IrPtNi6Al8 (I4/mmm)

This crystal was derived from PtNi3Ge4 (P4/mmm; itself made from PtNi3Al4 by substitution) by replacing Ge by Al, then replacing 50% of the Pt by Ir in an ordered pattern.

Method
We optimised the atoms and lattice with plane-wave PBEsol in VASP, keeping the symmetry. For comparison we relaxed it with the machine-learned potential PET-OMat-S and LAK (VASP).

Computing times, on virtual CPUs of a shared server
Method | k-points | One run
PBEsol (VASP) | 7×7×7 | 3 min on 4 CPUs
LAK (VASP) | 7×7×7 | 3.5 min on 16 CPUs
PET-OMat-S | n/a | under 1 s on 1 CPU
One run is the wall time to compute the 16-atom cell from scratch, at fixed geometry with those k-points, plus any analysis of its bands, orbitals and charges, which differs between methods.

The density of states is a broadened average over interpolated bands, and can be 20% or more from the value at the Fermi level itself. The properties listed below are for a state with no moment on Ni.

Structure
The crystal is tetragonal (I4/mmm). Its primitive cell in POSCAR format:
IrPtNi6Al8
1.0
-2.8882 2.8882 0
-2.8882 -2.8882 0
2.8882 0 11.7507
Ni Al Ir Pt
6 8 1 1
Direct
0.1285 0.6285 0.2569
0.6304 0.1304 0.2607
0.2497 0.7497 0.4993
0.7503 0.2503 0.5007
0.3696 0.8696 0.7393
0.8715 0.3715 0.7431
0.4301 0.4301 0.8602
0.9301 0.9301 0.8602
0.0699 0.0699 0.1398
0.5699 0.5699 0.1398
0.1897 0.1897 0.3794
0.6897 0.6897 0.3794
0.3103 0.3103 0.6206
0.8103 0.8103 0.6206
0 0.5 0
0.5 0 0

Properties
Property | Method and value
Formation energy (eV/atom) | PBEsol gives −0.741, PET-OMat-S gives −0.718
Volume per atom (Å³) | PBEsol gives 12.25, PET-OMat-S gives 12.57, LAK gives 12.55
Bulk modulus (GPa) | PET-OMat-S gives 169
Density of states within 0.4 eV of E_F (states/eV per atom) | PBEsol gives 0.39, LAK gives 0.40

It has no band gap in PBEsol.

Stability
At 0 K, PET-OMat-S finds no imaginary vibration in a supercell of 64 atoms. Its PBEsol energy of mixing from PtNi3Al4 and IrNi3Al4 in the P4/mmm structure is +3 meV/atom.